Relaxed structures from a DFT study of Se on O's site in Y2O3 (Ia-3)

They can include metastable forms and reference structures, such as a clean host or a free molecule. Learned potentials proposed many of the starting structures, and made any amorphous part.

A periodic cell (O47SeY32, charge +1, net moment 1 μB), relaxed in HSE06:
80
Lattice="0 0 -10.6087 0 10.6087 0 10.6087 0 0" pbc="T T T"
Y 7.886 2.277 -10.559
Y 2.684 3.021 -10.574
Y 5.312 5.306 -10.606
Y 7.94 7.616 -10.599
Y 10.595 10.568 -10.575
Y 0.004 5.39 -10.538
O 3.824 1.376 -9.582
O 1.493 6.714 -9.551
O 9.12 9.212 -9.574
O 6.778 3.916 -9.534
O 4.27 9.089 -9.263
O 9.561 1.49 -9.237
O 1.025 3.816 -9.237
O 6.359 6.77 -9.225
O 6.662 1.021 -9.141
O 3.935 4.259 -9.113
O 9.225 6.362 -9.078
O 1.383 9.543 -9.117
Y 5.332 2.651 -8.329
Y 0.001 7.937 -8.307
Y 2.339 5.342 -7.977
Y 3.031 10.573 -7.99
Y 8.244 10.572 -7.993
Y 7.629 5.281 -7.936
Y 0.021 2.622 -7.604
Y 5.308 7.933 -7.623
O 1.434 1.011 -6.855
O 4.364 1.432 -6.751
O 3.943 6.345 -6.777
O 6.665 9.53 -6.789
O 6.365 3.78 -6.662
O 9.257 4.218 -6.727
O 1.048 6.812 -6.658
O 9.492 9.03 -6.735
O 1.589 3.971 -6.453
O 9.063 1.291 -6.437
O 6.807 6.66 -6.361
O 3.818 9.207 -6.363
Y 2.886 2.431 -5.522
Y 10.571 10.419 -5.502
Y 7.964 2.932 -5.304
Y 0.064 5.287 -5.295
Y 5.355 5.32 -5.285
Y 2.683 7.608 -5.296
Y 7.929 8.256 -5.296
Y 5.304 10.561 -5.303
O 6.768 1.354 -4.254
O 3.881 3.948 -4.288
O 9.137 6.64 -4.258
O 1.494 9.292 -4.268
Se 0.554 2.114 -4.218
O 3.837 1.085 -3.881
O 4.274 6.79 -3.913
O 6.352 9.099 -3.917
O 9.235 9.532 -3.87
O 9.573 3.79 -3.786
O 6.728 4.235 -3.804
O 1.396 6.365 -3.807
Y 5.306 2.647 -3.002
Y 0 7.958 -3
Y 7.635 10.606 -2.662
Y 2.998 5.29 -2.647
Y 8.282 5.337 -2.615
Y 2.325 10.597 -2.616
Y 5.305 7.949 -2.304
Y 10.514 2.763 -1.832
O 6.678 6.355 -1.491
O 3.905 9.577 -1.528
O 9.178 1.034 -1.395
O 6.326 1.477 -1.39
O 4.262 3.813 -1.386
O 1.387 4.346 -1.38
O 9.555 6.832 -1.368
O 1.055 9.126 -1.388
O 6.791 9.227 -1.053
O 1.484 1.388 -1.026
O 3.816 6.681 -1.045
O 9.023 4.018 -0.9
Y 2.654 8.293 -0.01
Y 5.295 10.6 -0.026

A periodic cell (O47SeY32, charge +6), relaxed in DD-RSH-CAM:
80
Lattice="0 0 -10.6087 0 10.6087 0 10.6087 0 0" pbc="T T T"
Y 5.257 0.004 -10.572
Y 0.009 5.307 -10.6
Y 5.305 5.318 -10.588
Y 7.934 7.553 -10.607
Y 2.689 8.241 -10.573
Y 0.026 0.024 -10.538
Y 7.951 2.314 -10.54
O 9.115 9.22 -9.651
O 3.814 1.422 -9.598
O 6.788 3.922 -9.571
O 1.47 6.691 -9.553
O 6.676 1.04 -9.16
O 1.066 3.816 -9.209
O 9.187 6.289 -9.175
O 6.332 6.782 -9.209
O 4.212 9.146 -9.209
O 9.539 1.465 -9.069
O 3.914 4.278 -9.122
O 1.254 9.662 -8.72
Y 10.523 7.839 -8.424
Y 5.341 2.699 -8.346
Y 8.227 10.488 -8.088
Y 3.113 0.078 -8.031
Y 7.59 5.322 -8.001
Y 2.363 5.355 -7.985
Y 5.279 7.925 -7.651
Y 0.12 2.733 -7.608
O 9.274 4.262 -6.784
O 3.926 6.377 -6.756
O 9.428 9.01 -6.821
O 6.601 9.565 -6.782
O 1.527 1.146 -6.67
O 4.4 1.49 -6.697
O 6.343 3.87 -6.69
O 1.024 7.074 -6.609
O 1.552 4.029 -6.351
O 6.788 6.697 -6.352
O 3.691 9.279 -6.313
Y 0.682 9.837 -6.182
O 9.394 1.118 -6.042
Y 2.922 2.457 -5.472
Y 7.88 8.283 -5.368
Y 7.949 3.342 -5.335
Y 0.053 5.418 -5.303
Y 5.307 5.36 -5.288
Y 5.177 10.47 -5.333
Y 2.751 7.548 -5.241
Se 9.381 0.916 -4.385
O 7.777 1.359 -4.166
O 3.856 3.983 -4.219
O 9.16 6.833 -4.212
O 1.497 9.301 -4.243
O 9.269 9.892 -4.078
O 3.896 1.14 -3.855
O 9.654 3.876 -3.932
O 4.305 6.8 -3.885
O 6.402 9.243 -3.855
O 6.706 4.233 -3.814
O 1.41 6.404 -3.776
Y 5.222 2.777 -2.879
Y 0.099 7.914 -2.932
Y 2.989 5.337 -2.608
Y 8.323 5.382 -2.621
Y 2.419 10.517 -2.551
Y 5.31 7.919 -2.269
Y 7.521 10.501 -2.321
Y 10.514 2.793 -2.162
O 1.365 4.279 -1.466
O 6.697 6.338 -1.485
O 3.93 9.536 -1.464
O 9.228 1.001 -1.418
O 6.33 1.443 -1.436
O 4.238 3.849 -1.365
O 9.59 6.801 -1.383
O 1.096 9.134 -1.287
O 1.472 1.413 -1.236
O 9.118 3.925 -1.025
O 3.82 6.702 -1.019
O 6.708 9.165 -0.912
Y 2.646 3.025 -0.005

A periodic cell (O47SeY32, charge +5, net moment 1 μB), relaxed in DD-RSH-CAM:
80
Lattice="0 0 -10.6087 0 10.6087 0 10.6087 0 0" pbc="T T T"
Y 0.011 0.017 -10.568
Y 5.332 0.005 -10.587
Y 0.017 5.318 -10.583
Y 5.323 5.315 -10.599
Y 2.71 8.259 -10.554
Y 7.94 2.317 -10.539
O 3.866 1.435 -9.632
O 9.121 9.224 -9.605
O 6.806 3.935 -9.547
O 1.482 6.698 -9.54
O 1.073 3.822 -9.204
O 9.194 6.299 -9.155
O 6.344 6.803 -9.206
O 4.264 9.16 -9.206
O 6.705 1.042 -9.119
O 9.555 1.459 -9.079
O 3.924 4.288 -9.117
O 1.326 9.622 -8.806
Y 10.521 7.841 -8.429
Y 5.357 2.713 -8.339
Y 3.157 0.106 -8.075
Y 7.612 5.305 -7.957
Y 2.369 5.356 -7.979
Y 8.266 10.505 -8.043
Y 0.094 2.742 -7.62
Y 5.299 7.935 -7.639
O 9.553 9.094 -6.762
O 6.622 9.564 -6.787
O 1.464 1.124 -6.69
O 4.355 1.519 -6.732
O 6.35 3.86 -6.666
O 9.237 4.193 -6.748
O 3.947 6.374 -6.747
O 1.051 7.08 -6.609
O 1.527 4.028 -6.355
O 6.815 6.713 -6.356
O 3.547 9.309 -6.314
Y 0.962 9.682 -6.245
O 9.162 1.233 -5.956
Y 2.892 2.45 -5.48
Y 7.904 8.293 -5.375
Y 5.282 0 -5.284
Y 0.01 5.366 -5.302
Y 5.354 5.35 -5.279
Y 7.852 3.139 -5.228
Y 2.8 7.492 -5.199
Se 9.84 0.767 -4.515
O 3.874 3.972 -4.261
O 6.726 1.428 -4.247
O 9.175 6.825 -4.204
O 1.488 9.234 -4.194
O 9.188 9.935 -4.019
O 3.748 1.129 -3.87
O 9.644 3.817 -3.904
O 4.332 6.768 -3.857
O 6.398 9.16 -3.906
O 6.718 4.303 -3.792
O 1.417 6.344 -3.779
Y 5.272 2.708 -2.971
Y 0.125 7.863 -2.917
Y 3.034 5.302 -2.596
Y 8.311 5.379 -2.616
Y 7.456 0.086 -2.536
Y 2.421 10.504 -2.542
Y 5.346 7.944 -2.275
Y 10.508 2.796 -2.135
O 6.713 6.366 -1.468
O 3.953 9.55 -1.459
O 9.212 1.041 -1.444
O 6.321 1.514 -1.353
O 4.254 3.848 -1.371
O 1.374 4.282 -1.446
O 9.597 6.795 -1.363
O 1.095 9.115 -1.277
O 1.462 1.401 -1.22
O 9.124 3.942 -1.002
O 3.836 6.708 -1.009
O 6.784 9.243 -1.027
Y 2.68 3.03 -0.016
Y 7.933 7.599 -0.01

A periodic cell (O47SeY32, charge +4), relaxed in DD-RSH-CAM:
80
Lattice="0 0 -10.6087 0 10.6087 0 10.6087 0 0" pbc="T T T"
Y 0.015 0.01 -10.567
Y 5.325 0.008 -10.599
Y 0.018 5.329 -10.577
Y 5.32 5.32 -10.598
Y 2.698 8.277 -10.569
Y 7.943 2.307 -10.538
O 3.845 1.41 -9.612
O 1.504 6.689 -9.557
O 9.119 9.229 -9.602
O 6.802 3.929 -9.548
O 1.066 3.815 -9.206
O 6.359 6.795 -9.21
O 4.275 9.139 -9.23
O 6.699 1.037 -9.127
O 9.548 1.452 -9.06
O 3.923 4.273 -9.123
O 9.216 6.315 -9.136
O 1.351 9.607 -8.953
Y 10.584 7.868 -8.403
Y 5.343 2.696 -8.338
Y 3.12 0.037 -8.038
Y 2.353 5.346 -7.971
Y 7.616 5.298 -7.956
Y 8.25 10.502 -8.047
Y 0.083 2.731 -7.607
Y 5.298 7.943 -7.629
O 1.51 1.127 -6.755
O 3.952 6.354 -6.769
O 9.493 9.025 -6.8
O 6.644 9.569 -6.786
O 4.349 1.511 -6.729
O 6.357 3.841 -6.664
O 9.228 4.179 -6.742
O 1.049 6.941 -6.645
O 6.815 6.708 -6.352
O 1.517 3.998 -6.348
O 3.716 9.26 -6.341
Y 0.591 9.979 -5.962
O 9.351 1.179 -5.949
Y 2.884 2.445 -5.483
Y 7.896 8.295 -5.356
Y 5.35 5.347 -5.286
Y 0.013 5.36 -5.302
Y 2.761 7.532 -5.267
Y 5.277 10.599 -5.3
Y 7.868 3.09 -5.227
Se 9.745 0.934 -4.264
O 6.668 1.423 -4.266
O 3.869 3.974 -4.265
O 9.167 6.822 -4.211
O 1.551 9.21 -4.208
O 9.336 9.864 -4.021
O 3.721 1.133 -3.877
O 9.646 3.851 -3.892
O 4.315 6.793 -3.888
O 6.41 9.169 -3.903
O 6.73 4.284 -3.8
O 1.405 6.36 -3.786
Y 5.261 2.699 -2.986
Y 0.103 7.893 -2.932
Y 7.491 0.089 -2.57
Y 3.031 5.325 -2.616
Y 8.32 5.378 -2.625
Y 2.402 10.52 -2.554
Y 5.35 7.948 -2.285
Y 10.515 2.812 -2.119
O 6.715 6.364 -1.474
O 3.951 9.561 -1.478
O 9.218 1.044 -1.398
O 6.335 1.512 -1.374
O 4.254 3.852 -1.379
O 1.38 4.296 -1.448
O 9.597 6.802 -1.368
O 1.083 9.125 -1.313
O 1.463 1.414 -1.204
O 9.117 3.948 -0.991
O 3.843 6.715 -1.028
O 6.795 9.249 -1.039
Y 2.684 3.027 -0.015
Y 7.944 7.603 -0.004

A periodic cell (O47SeY32, charge +3, net moment 1 μB), relaxed in DD-RSH-CAM:
80
Lattice="0 0 -10.6087 0 10.6087 0 10.6087 0 0" pbc="T T T"
Y 7.913 2.276 -10.558
Y 2.698 3.009 -10.606
Y 0.013 5.353 -10.568
Y 7.944 7.609 -10.602
Y 2.678 8.283 -10.582
Y 0.006 10.559 -10.571
Y 5.318 10.598 -10.607
O 3.817 1.375 -9.569
O 6.793 3.914 -9.552
O 1.477 6.714 -9.571
O 9.119 9.215 -9.568
O 1.05 3.809 -9.263
O 9.57 1.459 -9.161
O 3.942 4.254 -9.157
O 6.359 6.785 -9.229
O 4.253 9.138 -9.209
O 6.693 1.018 -9.126
O 9.229 6.347 -9.109
O 1.375 9.583 -9.07
Y 5.316 2.654 -8.357
Y 0 7.929 -8.337
Y 7.611 5.31 -7.967
Y 2.392 5.363 -8.023
Y 8.264 10.529 -8.02
Y 3.026 10.586 -7.958
Y 0.056 2.703 -7.634
Y 5.319 7.958 -7.619
O 3.948 6.381 -6.779
O 6.684 9.554 -6.765
O 4.331 1.473 -6.738
O 6.298 3.825 -6.696
O 9.232 4.216 -6.742
O 1.057 6.857 -6.682
O 9.489 9.025 -6.731
O 1.388 1.074 -6.55
O 1.645 4.033 -6.506
O 6.797 6.676 -6.36
O 3.819 9.232 -6.35
O 9.112 1.315 -6.302
Y 2.904 2.47 -5.494
Y 7.772 3.003 -5.352
Y 0.081 5.4 -5.406
Y 10.602 10.244 -5.427
Y 5.321 5.364 -5.29
Y 2.708 7.611 -5.296
Y 7.903 8.243 -5.28
Y 5.293 10.57 -5.295
Se 0.076 2.36 -4.691
O 6.729 1.38 -4.266
O 3.886 3.97 -4.254
O 9.144 6.59 -4.244
O 1.507 9.256 -4.211
O 3.77 1.123 -3.863
O 9.626 3.551 -3.861
O 4.27 6.807 -3.906
O 6.353 9.125 -3.909
O 6.749 4.242 -3.827
O 1.39 6.343 -3.845
O 9.248 9.489 -3.844
Y 5.29 2.655 -2.975
Y 0.011 7.905 -2.954
Y 7.62 10.605 -2.651
Y 3.009 5.316 -2.638
Y 8.264 5.344 -2.589
Y 2.404 10.502 -2.567
Y 5.323 7.949 -2.292
Y 10.554 2.687 -1.929
O 6.703 6.35 -1.496
O 3.943 9.549 -1.478
O 9.212 1.025 -1.393
O 6.348 1.471 -1.383
O 4.262 3.83 -1.388
O 1.381 4.279 -1.439
O 9.547 6.787 -1.368
O 1.077 9.094 -1.346
O 1.499 1.358 -1.133
O 6.799 9.224 -1.05
O 9.093 3.946 -0.988
O 3.837 6.692 -1.034
Y 5.318 5.306 -0.005

A periodic cell (O47SeY32, charge +2), relaxed in DD-RSH-CAM:
80
Lattice="0 0 -10.6087 0 10.6087 0 10.6087 0 0" pbc="T T T"
Y 7.91 2.269 -10.56
Y 2.703 3.013 -10.58
Y 7.956 7.604 -10.596
Y 2.665 8.29 -10.59
Y 10.606 10.546 -10.568
Y 0.015 5.362 -10.542
O 3.817 1.374 -9.556
O 1.486 6.716 -9.559
O 9.142 9.193 -9.578
O 6.795 3.91 -9.54
O 9.588 1.472 -9.24
O 1.042 3.8 -9.244
O 6.367 6.769 -9.221
O 4.253 9.12 -9.219
O 6.672 1.024 -9.145
O 3.949 4.256 -9.142
O 9.231 6.347 -9.085
O 1.384 9.572 -9.079
Y 5.327 2.649 -8.342
Y 0.004 7.939 -8.318
Y 2.376 5.351 -8.005
Y 8.238 10.551 -8.005
Y 7.626 5.288 -7.948
Y 3.018 10.586 -7.947
Y 0.019 2.629 -7.592
Y 5.31 7.941 -7.615
O 3.948 6.368 -6.762
O 6.665 9.521 -6.765
O 4.352 1.458 -6.734
O 6.343 3.794 -6.68
O 9.256 4.209 -6.712
O 1.067 6.831 -6.675
O 9.492 9.015 -6.719
O 1.422 1.053 -6.62
O 8.998 1.27 -6.482
O 1.642 4.009 -6.5
O 6.805 6.661 -6.36
O 3.82 9.221 -6.349
Y 2.91 2.464 -5.501
Y 10.493 10.4 -5.461
Y 7.872 2.91 -5.381
Y 0.097 5.37 -5.38
Y 5.352 5.336 -5.279
Y 2.689 7.624 -5.289
Y 7.913 8.244 -5.283
Y 5.3 10.561 -5.291
Se 0.243 2.417 -4.456
O 3.902 3.963 -4.258
O 6.75 1.352 -4.248
O 9.15 6.599 -4.25
O 1.461 9.312 -4.244
O 3.788 1.114 -3.869
O 4.273 6.798 -3.904
O 6.345 9.104 -3.905
O 9.679 3.639 -3.795
O 6.781 4.215 -3.825
O 1.4 6.362 -3.829
O 9.216 9.514 -3.848
Y 5.313 2.649 -2.992
Y 0.005 7.941 -2.99
Y 3.013 5.31 -2.635
Y 8.283 5.337 -2.592
Y 2.375 10.532 -2.588
Y 7.611 10.59 -2.641
Y 5.316 7.942 -2.288
Y 10.566 2.701 -1.828
O 6.704 6.343 -1.496
O 3.926 9.553 -1.496
O 9.2 1.017 -1.404
O 6.338 1.465 -1.386
O 4.273 3.825 -1.389
O 1.401 4.308 -1.397
O 9.558 6.8 -1.372
O 1.077 9.097 -1.371
O 1.514 1.356 -1.085
O 3.838 6.686 -1.027
O 6.785 9.213 -1.034
O 9.069 3.973 -0.948
Y 5.327 5.297 -0.001
Y 5.3 10.599 0

A periodic cell (O47SeY32), relaxed in DD-RSH-CAM:
80
Lattice="0 0 -10.6087 0 10.6087 0 10.6087 0 0" pbc="T T T"
Y 7.899 2.287 -10.559
Y 2.654 3.017 -10.576
Y 5.299 5.31 -10.598
Y 7.936 7.618 -10.593
Y 10.604 10.599 -10.589
Y 10.598 5.38 -10.542
O 3.838 1.379 -9.586
O 1.48 6.709 -9.554
O 9.128 9.22 -9.577
O 6.765 3.917 -9.529
O 4.275 9.089 -9.261
O 9.552 1.487 -9.228
O 1.02 3.833 -9.222
O 6.357 6.761 -9.209
O 6.671 1.028 -9.145
O 3.921 4.251 -9.109
O 9.215 6.365 -9.084
O 1.39 9.533 -9.137
Y 5.335 2.651 -8.328
Y 0 7.934 -8.316
Y 2.311 5.33 -7.962
Y 3.044 10.568 -8.001
Y 8.263 10.588 -7.989
Y 7.623 5.276 -7.925
Y 0.024 2.615 -7.591
Y 5.306 7.929 -7.612
O 1.44 0.999 -6.927
O 4.375 1.412 -6.764
O 3.937 6.337 -6.78
O 9.492 9.035 -6.756
O 6.676 9.525 -6.797
O 6.371 3.79 -6.659
O 9.257 4.219 -6.72
O 1.045 6.796 -6.664
O 9.093 1.298 -6.426
O 1.578 3.95 -6.436
O 6.797 6.662 -6.354
O 3.83 9.196 -6.36
Y 2.901 2.411 -5.524
Y -0.001 10.403 -5.516
Y 5.347 5.307 -5.285
Y 2.674 7.58 -5.3
Y 7.942 8.268 -5.305
Y 5.328 10.568 -5.304
Y 8.011 2.966 -5.243
Y 0.036 5.237 -5.233
O 3.881 3.933 -4.29
O 9.145 6.695 -4.259
O 1.5 9.22 -4.272
O 6.8 1.363 -4.24
Se 0.777 1.871 -4.116
O 3.933 1.051 -3.878
O 4.269 6.777 -3.907
O 6.364 9.102 -3.916
O 9.238 9.533 -3.885
O 9.454 3.938 -3.765
O 6.674 4.255 -3.796
O 1.4 6.345 -3.802
Y 5.312 2.641 -3.001
Y 0.003 7.959 -3.01
Y 7.647 10.608 -2.663
Y 3 5.278 -2.646
Y 8.266 5.365 -2.634
Y 2.323 10.601 -2.642
Y 5.299 7.954 -2.3
Y 10.473 2.814 -1.941
O 6.649 6.381 -1.455
O 3.913 9.566 -1.504
O 9.172 1.067 -1.395
O 6.336 1.474 -1.386
O 4.249 3.813 -1.381
O 1.371 4.346 -1.375
O 9.547 6.84 -1.363
O 1.06 9.143 -1.397
O 6.791 9.231 -1.054
O 1.458 1.408 -0.999
O 3.808 6.68 -1.047
O 9.014 4.029 -0.896
Y 2.649 8.299 -0.014
Y 5.301 10.603 -0.03

A periodic cell (O47SeY32, charge -1, net moment 1 μB), relaxed in DD-RSH-CAM:
80
Lattice="0 0 -10.6087 0 10.6087 0 10.6087 0 0" pbc="T T T"
Y 2.651 3.026 -10.597
Y 7.94 7.625 -10.594
Y 10.607 10.607 -10.581
Y 7.874 2.293 -10.537
Y 0.002 5.376 -10.534
O 3.819 1.399 -9.583
O 1.495 6.699 -9.552
O 9.129 9.221 -9.573
O 6.748 3.932 -9.524
O 4.273 9.096 -9.264
O 9.537 1.488 -9.225
O 1.023 3.816 -9.22
O 3.908 4.318 -9.237
O 6.364 6.775 -9.223
O 6.66 1.031 -9.129
O 9.223 6.369 -9.086
O 1.391 9.525 -9.139
Y 5.25 2.729 -8.275
Y 0.02 7.921 -8.307
Y 3.05 10.572 -7.995
Y 8.254 10.592 -7.983
Y 2.363 5.258 -7.916
Y 7.631 5.279 -7.926
Y 0.013 2.625 -7.586
Y 5.309 7.937 -7.617
O 1.436 1.008 -6.948
O 4.416 1.322 -6.771
O 3.926 6.409 -6.799
O 9.499 9.031 -6.751
O 6.687 9.513 -6.789
O 6.458 3.775 -6.669
O 9.248 4.232 -6.723
O 1.045 6.795 -6.653
O 9.098 1.299 -6.415
O 1.458 3.962 -6.404
O 6.785 6.652 -6.366
O 3.825 9.197 -6.354
Y 2.954 2.48 -5.613
Y -0.001 10.419 -5.513
Y 5.276 5.234 -5.367
Y 2.67 7.593 -5.302
Y 7.935 8.259 -5.307
Y 5.321 10.56 -5.295
Y 8.008 2.97 -5.244
Y 0.025 5.246 -5.237
O 1.497 9.232 -4.266
O 6.812 1.357 -4.234
O 3.857 3.927 -4.226
O 9.131 6.704 -4.248
Se 0.841 1.897 -4.123
O 3.955 1.04 -3.869
O 4.256 6.77 -3.925
O 6.376 9.092 -3.909
O 9.238 9.544 -3.881
O 9.448 3.938 -3.763
O 6.663 4.247 -3.814
O 1.387 6.356 -3.794
Y 5.304 2.64 -3.004
Y 0.002 7.966 -3.008
Y 7.641 0 -2.656
Y 2.997 5.283 -2.654
Y 2.332 0.003 -2.648
Y 8.252 5.367 -2.646
Y 5.292 7.954 -2.315
Y 10.453 2.811 -1.953
O 6.657 6.403 -1.476
O 3.915 9.573 -1.502
O 9.163 1.064 -1.388
O 6.333 1.48 -1.379
O 4.252 3.815 -1.4
O 1.361 4.344 -1.384
O 9.55 6.841 -1.363
O 1.056 9.147 -1.396
O 3.811 6.693 -1.065
O 1.445 1.407 -1.01
O 6.787 9.238 -1.048
O 9 4.032 -0.893
Y 5.299 0.014 -0.011
Y 5.304 5.314 -0.017
Y 2.648 8.295 -0.014

A periodic cell (O47SeY32, charge -2), relaxed in DD-RSH-CAM:
80
Lattice="0 0 -10.6087 0 10.6087 0 10.6087 0 0" pbc="T T T"
Y 0.011 0 -10.569
Y 5.313 0.023 -10.606
Y 2.663 3.035 -10.593
Y 7.955 7.629 -10.594
Y 7.87 2.292 -10.516
Y 0.026 5.376 -10.519
O 3.832 1.411 -9.586
O 1.498 6.712 -9.571
O 9.146 9.218 -9.568
O 6.752 3.942 -9.521
O 3.906 4.368 -9.306
O 4.282 9.107 -9.257
O 9.546 1.487 -9.216
O 1.03 3.81 -9.21
O 6.379 6.789 -9.232
O 6.688 0.993 -9.136
O 9.238 6.371 -9.082
O 1.405 9.529 -9.131
Y 0.05 7.908 -8.299
Y 5.193 2.796 -8.227
Y 3.065 10.59 -7.987
Y 8.266 10.589 -7.978
Y 2.435 5.184 -7.853
Y 7.645 5.279 -7.924
Y 0.025 2.628 -7.573
Y 5.322 7.947 -7.617
O 1.431 0.99 -6.943
O 4.443 1.297 -6.763
O 3.93 6.47 -6.804
O 6.704 9.512 -6.777
O 6.521 3.764 -6.672
O 9.257 4.242 -6.722
O 9.515 9.026 -6.74
O 1.051 6.8 -6.633
O 9.111 1.298 -6.407
O 1.405 3.957 -6.362
O 6.793 6.652 -6.383
O 3.831 9.212 -6.342
Y 2.976 2.513 -5.639
Y 0.008 10.427 -5.5
Y 5.237 5.185 -5.424
Y 2.68 7.603 -5.298
Y 7.937 8.251 -5.305
Y 5.327 10.563 -5.285
Y 8.021 2.97 -5.238
Y 0.026 5.258 -5.235
O 1.503 9.234 -4.253
O 6.831 1.351 -4.227
O 3.855 3.918 -4.183
O 9.128 6.709 -4.235
Se 0.863 1.884 -4.108
O 4.244 6.773 -3.923
O 6.39 9.088 -3.904
O 9.244 9.54 -3.871
O 3.985 1.016 -3.836
O 9.464 3.941 -3.756
O 6.674 4.229 -3.814
O 1.387 6.362 -3.781
Y 5.312 2.639 -2.998
Y 0.009 7.966 -2.996
Y 3.006 5.284 -2.654
Y 2.345 0.005 -2.64
Y 7.652 0.001 -2.649
Y 8.253 5.362 -2.648
Y 5.296 7.954 -2.322
Y 10.457 2.808 -1.948
O 6.672 6.415 -1.488
O 3.926 9.57 -1.494
O 9.169 1.061 -1.376
O 6.347 1.482 -1.371
O 4.27 3.815 -1.402
O 1.367 4.341 -1.38
O 9.559 6.839 -1.358
O 1.064 9.147 -1.387
O 3.827 6.701 -1.071
O 1.452 1.405 -0.998
O 6.8 9.24 -1.047
O 9.004 4.03 -0.888
Y 5.323 5.317 -0.029
Y 2.661 8.292 -0.004

A periodic cell (O47SeY32, charge +1, net moment 1 μB), relaxed in DD-RSH-CAM:
80
Lattice="0 0 -10.6087 0 10.6087 0 10.6087 0 0" pbc="T T T"
Y 7.885 2.275 -10.557
Y 2.686 3.023 -10.572
Y 7.941 7.616 -10.595
Y 10.598 10.566 -10.571
Y 0.004 5.391 -10.538
O 3.834 1.382 -9.578
O 1.489 6.716 -9.553
O 9.129 9.206 -9.57
O 6.771 3.914 -9.533
O 4.266 9.095 -9.259
O 9.56 1.483 -9.236
O 1.028 3.822 -9.236
O 6.361 6.763 -9.22
O 6.665 1.024 -9.144
O 3.934 4.258 -9.123
O 9.222 6.365 -9.082
O 1.388 9.538 -9.123
Y 5.33 2.652 -8.329
Y 0.005 7.936 -8.308
Y 2.339 5.34 -7.981
Y 3.031 10.577 -7.991
Y 8.25 10.572 -7.994
Y 7.627 5.279 -7.936
Y 0.024 2.618 -7.603
Y 5.306 7.934 -7.618
O 1.437 1.009 -6.853
O 4.367 1.426 -6.753
O 3.94 6.351 -6.772
O 6.669 9.525 -6.783
O 6.374 3.785 -6.665
O 9.259 4.215 -6.725
O 1.051 6.799 -6.661
O 9.489 9.028 -6.741
O 1.596 3.97 -6.465
O 9.062 1.29 -6.446
O 6.8 6.662 -6.364
O 3.824 9.205 -6.364
Y 2.894 2.427 -5.527
Y 10.567 10.409 -5.508
Y 7.966 2.937 -5.305
Y 0.069 5.284 -5.299
Y 5.352 5.316 -5.286
Y 2.68 7.605 -5.296
Y 7.928 8.257 -5.295
Y 5.306 10.56 -5.299
O 6.769 1.356 -4.253
O 3.887 3.943 -4.287
O 9.141 6.64 -4.253
O 1.488 9.289 -4.263
Se 0.525 2.136 -4.23
O 3.837 1.085 -3.885
O 4.271 6.785 -3.911
O 6.354 9.103 -3.912
O 9.23 9.527 -3.877
O 9.56 3.809 -3.779
O 6.734 4.236 -3.808
O 1.402 6.364 -3.815
Y 5.308 2.645 -3.01
Y 0.001 7.956 -3.009
Y 7.631 10.603 -2.659
Y 3.003 5.294 -2.645
Y 8.277 5.349 -2.605
Y 2.326 10.595 -2.615
Y 5.301 7.952 -2.301
Y 10.513 2.762 -1.81
O 6.68 6.362 -1.484
O 3.9 9.576 -1.521
O 9.173 1.034 -1.382
O 6.329 1.47 -1.395
O 4.26 3.819 -1.393
O 1.393 4.342 -1.37
O 9.55 6.83 -1.37
O 1.058 9.132 -1.396
O 6.782 9.222 -1.052
O 1.477 1.39 -1.025
O 3.823 6.686 -1.045
O 9.021 4.02 -0.9
Y 5.312 5.305 0
Y 2.652 8.298 -0.012
Y 5.294 10.602 -0.026

A periodic cell (O47SeY32, charge +6), relaxed in r2SCAN:
80
Lattice="0 0 -10.6087 0 10.6087 0 10.6087 0 0" pbc="T T T"
Y 5.255 0.008 -10.569
Y 7.959 2.318 -10.552
Y 5.303 5.321 -10.59
Y 7.935 7.551 -10.605
Y 2.679 8.253 -10.567
Y 0.05 0.04 -10.526
O 9.111 9.232 -9.661
O 3.805 1.427 -9.601
O 6.8 3.928 -9.584
O 1.474 6.69 -9.561
O 1.058 3.812 -9.217
O 9.191 6.271 -9.177
O 6.325 6.796 -9.212
O 4.213 9.144 -9.202
O 6.67 1.043 -9.147
O 9.542 1.48 -9.078
O 3.915 4.289 -9.111
O 1.252 9.666 -8.711
Y 10.51 7.834 -8.43
Y 5.335 2.704 -8.343
Y 8.223 10.498 -8.072
Y 3.113 0.094 -8.019
Y 7.593 5.325 -7.998
Y 2.359 5.363 -7.977
Y 0.118 2.724 -7.608
Y 5.281 7.937 -7.645
O 9.274 4.266 -6.807
O 3.927 6.38 -6.758
O 9.415 8.989 -6.817
O 6.596 9.584 -6.778
O 1.52 1.153 -6.663
O 4.41 1.507 -6.678
O 6.33 3.863 -6.697
O 1.028 7.095 -6.611
O 1.556 4.041 -6.335
O 6.794 6.689 -6.348
O 3.687 9.299 -6.3
Y 0.685 9.826 -6.19
O 9.366 1.116 -6.084
Y 2.906 2.462 -5.449
Y 7.945 3.305 -5.361
Y 7.878 8.275 -5.356
Y 0.045 5.425 -5.317
Y 5.309 5.354 -5.288
Y 5.195 10.494 -5.302
Y 2.757 7.564 -5.228
Se 9.383 0.909 -4.378
O 7.718 1.329 -4.173
O 3.854 3.99 -4.21
O 9.15 6.814 -4.219
O 1.506 9.317 -4.241
O 9.282 9.839 -4.051
O 9.669 3.837 -3.963
O 4.315 6.806 -3.886
O 3.9 1.142 -3.829
O 6.717 4.228 -3.819
O 1.399 6.409 -3.772
O 6.401 9.226 -3.844
Y 5.254 2.761 -2.882
Y 0.083 7.944 -2.934
Y 2.986 5.342 -2.609
Y 8.318 5.37 -2.635
Y 2.42 10.53 -2.564
Y 5.306 7.923 -2.269
Y 7.544 10.475 -2.315
Y 10.533 2.778 -2.194
O 1.366 4.281 -1.489
O 6.691 6.326 -1.5
O 3.932 9.546 -1.469
O 9.255 0.992 -1.447
O 6.345 1.44 -1.425
O 4.252 3.836 -1.361
O 9.59 6.813 -1.384
O 1.077 9.137 -1.279
O 1.492 1.417 -1.224
O 9.12 3.921 -1.042
O 3.808 6.702 -1.009
O 6.701 9.158 -0.888
Y 2.642 3.023 -0.005
Y 0.014 5.306 -0.004
